Computed properties of Sc2TiCu (P4/mmm)

This crystal was modelled from Sc2TiAg (P4/mmm) by replacing Ag by Cu.

Method
Structure relaxed by r2SCAN in the program VASP. Also run on that structure: the hybrid HSE06 (VASP). Relaxed separately: PBEsol (VASP) and the machine-learned potential PET-MAD-S 1.6.

Computing times, on virtual CPUs of a shared Intel Xeon server
Method | k-points | One run
r2SCAN (VASP) | 11×11×4 | not given
r2SCAN (GPAW) | 11×11×4 | 9.2 min on 2 CPUs
PBEsol (VASP) | 11×11×4 | not given
OFR2 (VASP) | 11×11×4 | not given
HSE06 (VASP) | 10×10×4 | not given
PET-MAD-S 1.6 | n/a | under 1 s on 1 CPU
One run is the wall time to compute the 4-atom cell from scratch, at fixed geometry with those k-points, plus any analysis of its bands, orbitals and charges, which differs between methods. HSE06 (VASP) takes its exact exchange from every second k-point along each axis.

A machine-learned potential finds that this structure, once disturbed, distorts and gains at least 13 meV per atom. The Fermi velocity is from interpolated bands, which at times puts it 10 to 20% too low. HSE06 tends to make a metal's bands too wide and its moments too large, so a GGA is often nearer to measurement. The density of states is a broadened average over interpolated bands, and can be 20% or more from the value at the Fermi level itself.

Structure
data_Sc2TiCu
_symmetry_space_group_name_H-M 'P4/mmm'
_symmetry_Int_Tables_number 123
_cell_length_a 3.113
_cell_length_b 3.113
_cell_length_c 7.801
_cell_angle_alpha 90
_cell_angle_beta 90
_cell_angle_gamma 90
loop_
_atom_site_label
_atom_site_fract_x
_atom_site_fract_y
_atom_site_fract_z
Sc1 0 0 0.2747
Ti1 0.5 0.5 0
Cu1 0.5 0.5 0.5

Stability
At 0 K, PBEsol finds no imaginary vibration at the zone centre, though PET-MAD-S 1.6 finds it unstable, with imaginary vibration in a supercell of 64 atoms (down to 39i cm⁻¹).

Properties
Property | Method and value
Formation energy (eV/atom) | r2SCAN gives −0.050, PBEsol gives −0.058, PET-MAD-S 1.6 gives −0.053
Volume per atom (Å³) | r2SCAN gives 18.90, PBEsol gives 18.14, PET-MAD-S 1.6 gives 18.93
Bulk modulus (GPa) | PET-MAD-S 1.6 gives 76
Density of states at E_F (states/eV per atom) | r2SCAN gives 1.13, HSE06 gives 0.83, PBEsol gives 1.09
Highest phonon at Γ (cm⁻¹) | PBEsol gives 214, PET-MAD-S 1.6 gives 215
Mean Fermi velocity (10⁵ m/s) | r2SCAN gives 2.5, HSE06 gives 3.1, PBEsol gives 2.6

It has no band gap in r2SCAN, and the states at the Fermi level are mainly Ti d and Sc d. It has none in HSE06 either.